Relaxed structures: Cd2HgSe2Te

In Cd2HgSe2Te, one Se atom in 12 (site 3 of 4) was replaced by P or As. All runs used one cell of 36 atoms, in which the atoms and the lattice relaxed.

Cd2HgSe2Te (Cm), relaxed in PBEsol:
{"group": "Cm", "cell": {"a": 16.322, "b": 4.396, "c": 10.506, "beta": 105.43}, "sites": [["Cd", "2a", 0.0598, 0.5, 0.1196], ["Cd", "2a", 0.1097, 0.5, 0.7258], ["Cd", "2a", 0.2677, 0, 0.0481], ["Cd", "2a", 0.4547, 0.5, 0.391], ["Hg", "2a", 0.2209, 0, 0.4544], ["Hg", "2a", 0.3891, 0.5, 0.7605], ["Se", "2a", 0.0183, 0, 0.65], ["Se", "2a", 0.074, 0, 0.2648], ["Se", "2a", 0.1757, 0.5, 0.9842], ["Se", "2a", 0.232, 0.5, 0.6009], ["Te", "2a", 0.3474, 0, 0.32], ["Te", "2a", 0.4024, 0, 0.9289]]}

P substituting for Se (site 3 of 4) in Cd2HgSe2Te (Cm), 1 in 12, relaxed in r2SCAN:
36
Lattice="-2.8013 0 10.172 8.2304 -6.6236 0.0003 8.2304 6.6236 0.0003" pbc="T T T"
Cd 12.519 -2.223 0.503
Cd 4.298 0 0.532
Cd 12.519 2.223 0.503
Cd 8.919 0 1.231
Cd 8.912 -4.517 1.295
Cd 8.912 4.517 1.295
P 0.375 0 2.631
Se 8.715 -2.217 2.69
Se 8.715 2.217 2.69
Te 4.804 -4.439 3.283
Te 4.811 0 3.311
Te 4.804 4.439 3.283
Cd 6.39 -2.222 3.962
Cd 14.714 0 3.961
Cd 6.39 2.222 3.962
Hg 2.121 0 4.332
Hg 10.577 -2.25 4.652
Hg 10.577 2.25 4.652
Se 2.146 -2.144 6.094
Se 10.366 0 6.115
Se 2.146 2.144 6.094
Se 6.727 -2.221 6.611
Se -1.556 0 6.629
Se 6.727 2.221 6.611
Cd 8.023 -4.441 7.387
Cd 8.001 0 7.383
Cd 8.023 4.441 7.387
Hg 4.273 -2.196 7.692
Hg 4.273 2.196 7.692
Hg 12.468 0 7.79
Te 4.048 -4.378 9.462
Te 4.049 0 9.456
Te 4.048 4.378 9.462
Se 0.148 -2.201 10.018
Se 8.395 0 10.011
Se 0.148 2.201 10.018

P substituting for Se (site 3 of 4) in Cd2HgSe2Te (Cm), 1 in 12, relaxed in PBEsol:
36
Lattice="-2.7754 0 10.0854 8.1525 -6.5601 -0.0001 8.1525 6.5601 -0.0001" pbc="T T T"
Cd 12.405 -2.202 0.497
Cd 4.256 0 0.524
Cd 12.405 2.202 0.497
Cd 8.832 0 1.216
Cd 8.826 -4.476 1.284
Cd 8.826 4.476 1.284
P 0.381 0 2.617
Se 8.632 -2.197 2.664
Se 8.632 2.197 2.664
Te 4.756 -4.399 3.252
Te 4.757 0 3.277
Te 4.756 4.399 3.252
Cd 6.324 -2.2 3.921
Cd 14.573 0 3.918
Cd 6.324 2.2 3.921
Hg 2.11 0 4.324
Hg 10.469 -2.222 4.607
Hg 10.469 2.222 4.607
Se 2.13 -2.126 6.042
Se 2.13 2.126 6.042
Se 10.274 0 6.068
Se 6.659 -2.199 6.548
Se 6.659 2.199 6.548
Se -1.546 0 6.566
Cd 7.947 -4.398 7.32
Cd 7.925 0 7.317
Cd 7.947 4.398 7.32
Hg 4.235 -2.177 7.637
Hg 4.235 2.177 7.637
Hg 12.356 0 7.729
Te 4.014 -4.336 9.389
Te 4.008 0 9.378
Te 4.014 4.336 9.389
Se 0.143 -2.181 9.931
Se 8.316 0 9.924
Se 0.143 2.181 9.931

As substituting for Se (site 3 of 4) in Cd2HgSe2Te (Cm), 1 in 12, relaxed in r2SCAN:
36
Lattice="-2.8288 0 10.1659 8.2282 -6.6728 -0.0224 8.2282 6.6728 -0.0224" pbc="T T T"
Cd 12.525 -2.227 0.473
Cd 4.295 0 0.513
Cd 12.525 2.227 0.473
Cd 8.924 -4.481 1.227
Cd 8.907 0 1.186
Cd 8.924 4.481 1.227
As 0.344 0 2.604
Se 8.693 -2.215 2.652
Se 8.693 2.215 2.652
Te 4.787 -4.463 3.28
Te 4.817 0 3.291
Te 4.787 4.463 3.28
Cd 6.372 -2.242 3.938
Cd 6.372 2.242 3.938
Cd 14.633 0 3.972
Hg 2.165 0 4.378
Hg 10.549 -2.261 4.617
Hg 10.549 2.261 4.617
Se 2.12 -2.177 6.075
Se 10.342 0 6.068
Se 2.12 2.177 6.075
Se 6.713 -2.233 6.589
Se 6.713 2.233 6.589
Se -1.571 0 6.668
Cd 7.983 0 7.349
Cd 7.997 -4.467 7.351
Cd 7.997 4.467 7.351
Hg 4.261 -2.208 7.673
Hg 4.261 2.208 7.673
Hg 12.43 0 7.765
Te 4.014 -4.407 9.421
Te 4.009 0 9.411
Te 4.014 4.407 9.421
Se 0.147 -2.229 10.004
Se 8.371 0 9.981
Se 0.147 2.229 10.004

As substituting for Se (site 3 of 4) in Cd2HgSe2Te (Cm), 1 in 12, relaxed in PBEsol:
36
Lattice="-2.8035 0 10.0788 8.1499 -6.6109 -0.0235 8.1499 6.6109 -0.0235" pbc="T T T"
Cd 12.411 -2.206 0.469
Cd 4.254 0 0.505
Cd 12.411 2.206 0.469
Cd 8.839 -4.438 1.214
Cd 8.819 0 1.171
Cd 8.839 4.438 1.214
Se 8.609 -2.195 2.627
As 0.346 0 2.585
Se 8.609 2.195 2.627
Te 4.738 -4.424 3.25
Te 4.738 4.424 3.25
Te 4.763 0 3.257
Cd 6.305 -2.22 3.895
Cd 14.489 0 3.929
Cd 6.305 2.22 3.895
Hg 2.152 0 4.364
Hg 10.441 -2.232 4.574
Hg 10.441 2.232 4.574
Se 2.103 -2.159 6.021
Se 10.25 0 6.023
Se 2.103 2.159 6.021
Se 6.644 -2.211 6.525
Se 6.644 2.211 6.525
Se -1.559 0 6.606
Cd 7.922 -4.424 7.283
Cd 7.905 0 7.283
Cd 7.922 4.424 7.283
Hg 4.221 -2.189 7.612
Hg 4.221 2.189 7.612
Hg 12.321 0 7.704
Te 3.978 -4.365 9.346
Te 3.968 0 9.33
Te 3.978 4.365 9.346
Se 0.144 -2.21 9.915
Se 8.29 0 9.893
Se 0.144 2.21 9.915
